Relaxed structures: MoWO6

Biaxial strain was applied to MoWO6 in the (110) plane. Positive strain is tensile. The atoms and the rest of the lattice relaxed, so that the only stress is the imposed one.

MoWO6 (P4mm), -1.2% biaxial strain in the (110) plane, relaxed in PBEsol (VASP) (doubtful: the cells may differ in a second way, such as a distortion that only some of them made, so their differences needn't come from the stated change):
{"group": "Cmm2", "cell": {"a": 7.41, "b": 7.517, "c": 3.916}, "sites": [["Mo", "2a", 0, 0, 0.9256], ["O", "2a", 0, 0, 0.4871], ["O", "2b", 0, 0.5, 0.5181], ["O", "4d", 0.2474, 0, 0.0003], ["O", "4e", 0, 0.2506, 0.001], ["W", "2b", 0, 0.5, 0.0666]]}

MoWO6 (P4mm), -1.2% biaxial strain in the (110) plane, relaxed in WC (SIESTA) (doubtful: the cells may differ in a second way, such as a distortion that only some of them made, so their differences needn't come from the stated change):
{"group": "Cmm2", "cell": {"a": 7.413, "b": 7.518, "c": 3.914}, "sites": [["Mo", "2a", 0, 0, 0.9244], ["O", "2a", 0, 0, 0.4821], ["O", "2b", 0, 0.5, 0.5212], ["O", "4d", 0.2479, 0, 0.9996], ["O", "4e", 0, 0.2512, 0.0014], ["W", "2b", 0, 0.5, 0.0702]]}

MoWO6 (P4mm), +1.2% biaxial strain in the (110) plane, relaxed in PBEsol (VASP) (doubtful: the cells may differ in a second way, such as a distortion that only some of them made, so their differences needn't come from the stated change):
{"group": "Cmm2", "cell": {"a": 7.486, "b": 7.59, "c": 4.011}, "sites": [["Mo", "2a", 0, 0, 0.0733], ["O", "2a", 0, 0, 0.5008], ["O", "2b", 0, 0.5, 0.4933], ["O", "4d", 0.2472, 0, 0], ["O", "4e", 0, 0.2514, 0.9998], ["W", "2b", 0, 0.5, 0.9331]]}

MoWO6 (P4mm), +1.2% biaxial strain in the (110) plane, relaxed in WC (SIESTA) (doubtful: the cells may differ in a second way, such as a distortion that only some of them made, so their differences needn't come from the stated change):
{"group": "Cmm2", "cell": {"a": 7.488, "b": 7.593, "c": 4.009}, "sites": [["Mo", "2a", 0, 0, 0.0742], ["O", "2a", 0, 0, 0.5057], ["O", "2b", 0, 0.5, 0.4905], ["O", "4d", 0.2476, 0, 0.0003], ["O", "4e", 0, 0.252, 0.9994], ["W", "2b", 0, 0.5, 0.9301]]}

MoWO6 (P4mm), +2.4% biaxial strain in the (110) plane, relaxed in PBEsol (VASP) (doubtful: the cells may differ in a second way, such as a distortion that only some of them made, so their differences needn't come from the stated change):
{"group": "Cmm2", "cell": {"a": 7.475, "b": 7.68, "c": 4.059}, "sites": [["Mo", "2a", 0, 0, 0.0732], ["O", "2a", 0, 0, 0.4949], ["O", "2b", 0, 0.5, 0.4992], ["O", "4d", 0.2466, 0, 0.9996], ["O", "4e", 0, 0.2525, 0.0004], ["W", "2b", 0, 0.5, 0.9328]]}

MoWO6 (P4mm), +2.4% biaxial strain in the (110) plane, relaxed in WC (SIESTA) (doubtful: the cells may differ in a second way, such as a distortion that only some of them made, so their differences needn't come from the stated change):
{"group": "Cmm2", "cell": {"a": 7.475, "b": 7.683, "c": 4.057}, "sites": [["Mo", "2a", 0, 0, 0.0745], ["O", "2a", 0, 0, 0.5002], ["O", "2b", 0, 0.5, 0.4959], ["O", "4d", 0.2472, 0, 0.0002], ["O", "4e", 0, 0.2529, 0.9999], ["W", "2b", 0, 0.5, 0.9294]]}

MoWO6 (P4mm), +2.4% biaxial strain in the (110) plane, other dimensions held, relaxed in PBEsol (VASP) (doubtful: the cells may differ in a second way, such as a distortion that only some of them made, so their differences needn't come from the stated change):
{"group": "Cmm2", "cell": {"a": 7.5, "b": 7.68, "c": 4.059}, "sites": [["Mo", "2a", 0, 0, 0.0721], ["O", "2a", 0, 0, 0.4939], ["O", "2b", 0, 0.5, 0.5], ["O", "4d", 0.2466, 0, 0.9996], ["O", "4e", 0, 0.2525, 0.0004], ["W", "2b", 0, 0.5, 0.9338]]}

MoWO6 (P4mm), +2.4% biaxial strain in the (110) plane, other dimensions held, relaxed in WC (SIESTA) (doubtful: the cells may differ in a second way, such as a distortion that only some of them made, so their differences needn't come from the stated change):
{"group": "Cmm2", "cell": {"a": 7.503, "b": 7.683, "c": 4.057}, "sites": [["Mo", "2a", 0, 0, 0.0733], ["O", "2a", 0, 0, 0.4991], ["O", "2b", 0, 0.5, 0.4969], ["O", "4d", 0.2472, 0, 0.0001], ["O", "4e", 0, 0.2529, 0.9999], ["W", "2b", 0, 0.5, 0.9306]]}
